Relaxed structures: C6H8O4

Biaxial strain was applied to C6H8O4 in the (010) plane. Positive strain is tensile. The atoms and the rest of the lattice relaxed, so that the only stress is the imposed one.

C6H8O4 (P1), relaxed in HSE06+D3 (VASP):
18
Lattice="-4.4363 0.0295 0.0195 -0.5325 0.913 4.5016 -1.8814 7.885 -0.0028" pbc="T T T"
H -2.554 2.17 0.084
O -0.779 3.183 0.192
O -4.422 5.295 0.269
H -3.839 6.925 0.52
H -4.225 0.884 0.601
O -3.372 7.692 0.902
H -2.248 0.769 2.059
H -3.397 4.029 2.088
H -2.194 6.357 2.44
O -2.654 1.397 2.697
H -0.797 2.328 2.724
C -2.691 4.287 2.862
C -2.087 5.462 3.032
C -1.623 2.058 3.394
C -2.255 3.343 3.921
H -2.387 8.244 4.044
C -5.665 5.387 4.225
C -1.043 1.194 4.502

C6H8O4 (P1), relaxed in rVV10 (our DFT code):
18
Lattice="-4.3992 -0.003 0.0001 -0.5017 0.9209 4.4706 -1.807 7.9358 -0.0029" pbc="T T T"
H -2.531 2.169 0.116
O -5.136 3.189 0.223
O -4.349 5.304 0.284
H -3.737 6.952 0.491
H -4.127 0.834 0.555
O -3.241 7.701 0.901
H -2.224 0.76 2.023
H -3.371 4.071 2.075
H -2.161 6.408 2.435
O -2.638 1.401 2.661
H -0.761 2.35 2.653
C -2.656 4.322 2.854
C -2.045 5.506 3.03
C -1.572 2.071 3.349
C -2.21 3.358 3.903
H -2.237 8.286 3.959
C -5.569 5.4 4.2
C -0.961 1.186 4.44

C6H8O4 (P1), relaxed in r2SCAN+D3(BJ) (our DFT code):
18
Lattice="-4.409 0.0261 0.0367 -0.5461 0.9122 4.4759 -1.8634 7.9127 -0.002" pbc="T T T"
C -0.491 0.282 0.006
H -2.519 2.175 0.12
O -5.152 3.224 0.235
O -4.366 5.315 0.26
H -3.82 6.981 0.511
H -4.172 0.874 0.624
O -3.345 7.732 0.911
H -2.261 0.781 2.058
H -3.417 4.018 2.092
H -2.209 6.355 2.408
O -2.67 1.405 2.698
H -0.804 2.333 2.695
C -2.702 4.287 2.856
C -2.094 5.465 3.007
C -1.62 2.065 3.378
C -2.249 3.352 3.915
H -2.38 8.263 4.021
C -5.628 5.403 4.207

C6H8O4 (P1), +1.2% biaxial strain in the (010) plane, relaxed in HSE06+D3 (VASP):
18
Lattice="-4.4896 0.0331 0.0359 -0.5553 0.8951 4.4334 -1.9098 7.9891 -0.0519" pbc="T T T"
H -2.535 2.212 0.127
O -5.254 3.275 0.208
O -4.494 5.373 0.223
H -3.866 7.035 0.443
H -4.285 0.91 0.63
O -3.395 7.789 0.842
H -2.278 0.772 2.024
H -3.48 4.015 2.063
H -2.3 6.366 2.359
O -2.684 1.419 2.642
H -0.827 2.352 2.667
C -2.756 4.292 2.814
C -2.164 5.476 2.955
C -1.65 2.078 3.338
C -2.279 3.364 3.87
H -2.425 8.369 3.913
C -5.76 5.43 4.14
C -1.064 1.2 4.434

C6H8O4 (P1), +1.2% biaxial strain in the (010) plane, relaxed in rVV10 (our DFT code):
18
Lattice="-4.4519 -0.0017 0.0087 -0.517 0.9058 4.3927 -1.8314 8.0328 -0.0472" pbc="T T T"
H -2.509 2.211 0.161
O -5.168 3.245 0.21
O -4.408 5.374 0.228
H -3.764 7.048 0.416
H -4.196 0.856 0.584
O -3.269 7.786 0.845
H -2.257 0.759 1.985
H -3.443 4.062 2.042
H -2.249 6.418 2.345
O -2.668 1.425 2.601
H -0.787 2.369 2.588
C -2.709 4.329 2.797
C -2.106 5.522 2.943
C -1.596 2.09 3.286
C -2.224 3.381 3.843
H -2.266 8.406 3.829
C -5.647 5.44 4.096
C -0.981 1.192 4.366

C6H8O4 (P1), +1.2% biaxial strain in the (010) plane, relaxed in r2SCAN+D3(BJ) (our DFT code):
18
Lattice="-4.4605 0.0251 0.0463 -0.5606 0.8929 4.3994 -1.8828 8.0044 -0.0528" pbc="T T T"
C -0.486 0.306 0.004
H -2.497 2.211 0.165
O -5.187 3.275 0.223
O -4.432 5.381 0.208
H -3.833 7.074 0.425
H -4.232 0.899 0.647
O -3.354 7.81 0.847
H -2.287 0.775 2.017
H -3.492 4.001 2.062
H -2.305 6.357 2.32
O -2.694 1.42 2.638
H -0.829 2.352 2.625
C -2.758 4.286 2.801
C -2.161 5.474 2.924
C -1.64 2.079 3.312
C -2.264 3.366 3.856
H -2.391 8.376 3.879
C -5.71 5.433 4.107

C6H8O4 (P1), +2.4% biaxial strain in the (010) plane, relaxed in HSE06+D3 (VASP):
18
Lattice="-4.543 0.0336 0.0524 -0.5766 0.8862 4.3719 -1.9323 8.0838 -0.0837" pbc="T T T"
C -0.51 0.329 0.011
H -2.516 2.248 0.168
O -5.295 3.327 0.207
O -4.559 5.438 0.177
H -3.891 7.136 0.384
H -4.355 0.936 0.676
O -3.42 7.878 0.804
H -2.304 0.777 1.998
H -3.554 4.007 2.044
H -2.396 6.375 2.286
O -2.709 1.441 2.599
H -0.853 2.377 2.622
C -2.813 4.301 2.772
C -2.233 5.493 2.885
C -1.675 2.1 3.294
C -2.3 3.389 3.826
H -2.452 8.494 3.824
C -5.849 5.47 4.063

C6H8O4 (P1), +2.4% biaxial strain in the (010) plane, relaxed in rVV10 (our DFT code):
18
Lattice="-4.5048 -0.0017 0.0317 -0.5456 0.8849 4.3207 -1.8532 8.1282 -0.097" pbc="T T T"
H -2.485 2.254 0.207
O -5.204 3.304 0.207
O -4.474 5.448 0.169
H -3.783 7.153 0.335
H -4.264 0.888 0.639
O -3.286 7.873 0.789
H -2.288 0.751 1.956
H -3.532 4.034 2.016
H -2.356 6.412 2.247
H -0.821 2.383 2.532
O -2.7 1.434 2.554
C -2.777 4.324 2.742
C -2.186 5.525 2.852
C -1.626 2.102 3.234
H -2.29 8.527 3.714
C -2.251 3.396 3.789
C -5.743 5.474 4.001
C -1.005 1.2 4.307

C6H8O4 (P1), +2.4% biaxial strain in the (010) plane, relaxed in r2SCAN+D3(BJ) (our DFT code):
18
Lattice="-4.5135 0.0254 0.0568 -0.5759 0.8824 4.3331 -1.905 8.0994 -0.0899" pbc="T T T"
C -0.49 0.328 0.009
H -2.481 2.252 0.202
O -5.226 3.324 0.214
O -4.494 5.441 0.162
H -3.858 7.173 0.361
H -4.301 0.922 0.676
O -3.379 7.897 0.801
H -2.317 0.78 1.986
H -3.558 4 2.037
H -2.384 6.369 2.245
O -2.722 1.442 2.589
H -0.856 2.373 2.569
C -2.808 4.298 2.754
C -2.217 5.491 2.851
C -1.664 2.1 3.26
C -2.28 3.391 3.805
H -2.419 8.498 3.771
C -5.789 5.47 4.021

C6H8O4 (P1), +3.6% biaxial strain in the (010) plane, relaxed in HSE06+D3 (VASP):
18
Lattice="-4.5961 0.034 0.0618 -0.5917 0.8817 4.3191 -1.9552 8.1784 -0.1095" pbc="T T T"
C -0.522 0.347 0.017
O -4.613 5.49 0.139
H -2.501 2.29 0.201
O -5.333 3.37 0.199
H -3.926 7.238 0.338
H -4.428 0.951 0.702
O -3.456 7.971 0.772
H -2.34 0.79 1.975
H -3.612 4.019 2.028
H -2.459 6.396 2.228
O -2.741 1.471 2.559
H -0.88 2.399 2.579
C -2.856 4.321 2.737
C -2.279 5.517 2.829
C -1.701 2.125 3.253
H -2.495 8.612 3.744
C -2.316 3.419 3.786
C -5.922 5.509 3.995

C6H8O4 (P1), +3.6% biaxial strain in the (010) plane, relaxed in rVV10 (our DFT code):
18
Lattice="-4.5574 -0.0016 0.0377 -0.5581 0.8816 4.261 -1.8753 8.2233 -0.1212" pbc="T T T"
O -4.522 5.501 0.124
H -2.471 2.301 0.238
O -5.24 3.349 0.195
H -3.82 7.252 0.292
H -4.341 0.902 0.668
O -3.327 7.965 0.761
H -2.327 0.764 1.932
H -3.582 4.048 1.991
H -2.412 6.434 2.18
O -2.733 1.465 2.513
H -0.846 2.401 2.486
C -2.812 4.346 2.698
C -2.224 5.551 2.786
C -1.652 2.126 3.19
H -2.333 8.645 3.634
C -2.263 3.429 3.743
C -5.809 5.514 3.92
C -1.033 1.214 4.258

C6H8O4 (P1), +3.6% biaxial strain in the (010) plane, relaxed in r2SCAN+D3(BJ) (our DFT code):
18
Lattice="-4.5662 0.0257 0.0644 -0.5892 0.8752 4.2765 -1.9276 8.1942 -0.1212" pbc="T T T"
C -0.498 0.348 0.011
O -4.555 5.494 0.127
H -2.469 2.291 0.232
O -5.269 3.367 0.206
H -3.886 7.274 0.306
H -4.371 0.941 0.697
O -3.408 7.988 0.76
H -2.347 0.79 1.956
H -3.615 4.01 2.017
H -2.452 6.388 2.188
O -2.75 1.468 2.543
H -0.881 2.396 2.519
C -2.851 4.316 2.714
C -2.266 5.513 2.793
C -1.688 2.123 3.213
H -2.452 8.618 3.677
C -2.296 3.417 3.76
C -5.865 5.506 3.95

C6H8O4 (P1), +3.6% biaxial strain in the (010) plane, other dimensions held, relaxed in HSE06+D3 (VASP):
18
Lattice="-4.5963 0.034 0.024 -0.5554 0.9465 4.4972 -1.9552 8.1785 -0.0029" pbc="T T T"
C -0.569 0.326 0.008
H -2.55 2.269 0.125
O -5.369 3.326 0.19
O -4.621 5.438 0.212
H -3.986 7.253 0.476
H -4.454 0.918 0.644
O -3.525 8.006 0.881
H -2.31 0.864 2.078
H -3.501 4.124 2.126
H -2.332 6.478 2.436
O -2.703 1.529 2.681
H -0.833 2.435 2.749
C -2.773 4.399 2.876
C -2.187 5.585 3.024
C -1.674 2.169 3.403
C -2.293 3.467 3.93
H -2.535 8.624 4.039
C -5.881 5.541 4.194

C6H8O4 (P1), +3.6% biaxial strain in the (010) plane, other dimensions held, relaxed in rVV10 (our DFT code):
18
Lattice="-4.5577 -0.0017 -0.0001 -0.5199 0.9553 4.4701 -1.8747 8.2233 -0.0014" pbc="T T T"
H -2.529 2.272 0.15
O -5.283 3.292 0.195
O -4.527 5.434 0.226
H -3.881 7.263 0.452
H -4.364 0.859 0.593
O -3.399 8.005 0.882
H -2.293 0.853 2.041
H -3.46 4.179 2.111
H -2.271 6.534 2.439
O -2.692 1.534 2.645
H -0.796 2.449 2.681
C -2.723 4.439 2.867
C -2.124 5.632 3.026
C -1.625 2.179 3.36
C -2.242 3.482 3.911
H -2.384 8.657 3.96
C -5.765 5.546 4.17
C -1.048 1.261 4.448

C6H8O4 (P1), +3.6% biaxial strain in the (010) plane, other dimensions held, relaxed in r2SCAN+D3(BJ) (our DFT code):
18
Lattice="-4.5664 0.0257 0.0361 -0.5621 0.9461 4.4785 -1.9277 8.1941 -0.0006" pbc="T T T"
C -0.545 0.329 0.012
H -2.523 2.264 0.151
O -5.312 3.322 0.212
O -4.566 5.442 0.21
H -3.951 7.292 0.46
H -4.401 0.91 0.662
O -3.481 8.027 0.888
H -2.309 0.87 2.077
H -3.506 4.114 2.129
H -2.33 6.472 2.413
O -2.708 1.529 2.683
H -0.832 2.441 2.725
C -2.775 4.395 2.873
C -2.183 5.584 3.009
C -1.664 2.173 3.39
C -2.284 3.469 3.927
H -2.498 8.638 4.023
C -5.838 5.543 4.185
